Relaxed structures: Mo6PtAl

A uniaxial stress strained Mo6PtAl along [111]. Positive strain is tensile. The atoms and the rest of the lattice relaxed, so that the only stress is the imposed one.

Mo6PtAl (Pm-3), +0.75% uniaxial strain along [111], relaxed in PBEsol (GPAW):
{"group": "R-3", "cell": {"a": 6.969, "c": 8.62}, "sites": [["Al", "3a", 0, 0, 0], ["Mo", "18f", 0.0031, 0.251, 0.7513], ["Pt", "3b", 0, 0, 0.5]]}

Mo6PtAl (Pm-3), +1.5% uniaxial strain along [111], relaxed in PBEsol (GPAW):
{"group": "R-3", "cell": {"a": 6.952, "c": 8.684}, "sites": [["Al", "3a", 0, 0, 0], ["Mo", "18f", 0.0033, 0.2504, 0.7512], ["Pt", "3b", 0, 0, 0.5]]}

Mo6PtAl (Pm-3), +2.25% uniaxial strain along [111], relaxed in PBEsol (GPAW):
{"group": "R-3", "cell": {"a": 6.936, "c": 8.748}, "sites": [["Al", "3a", 0, 0, 0], ["Mo", "18f", 0.0033, 0.2498, 0.751], ["Pt", "3b", 0, 0, 0.5]]}

Mo6PtAl (Pm-3), +2.25% uniaxial strain along [111], other dimensions held, relaxed in PBEsol (GPAW):
{"group": "R-3", "cell": {"a": 6.986, "c": 8.748}, "sites": [["Al", "3a", 0, 0, 0], ["Mo", "18f", 0.0032, 0.2502, 0.7511], ["Pt", "3b", 0, 0, 0.5]]}
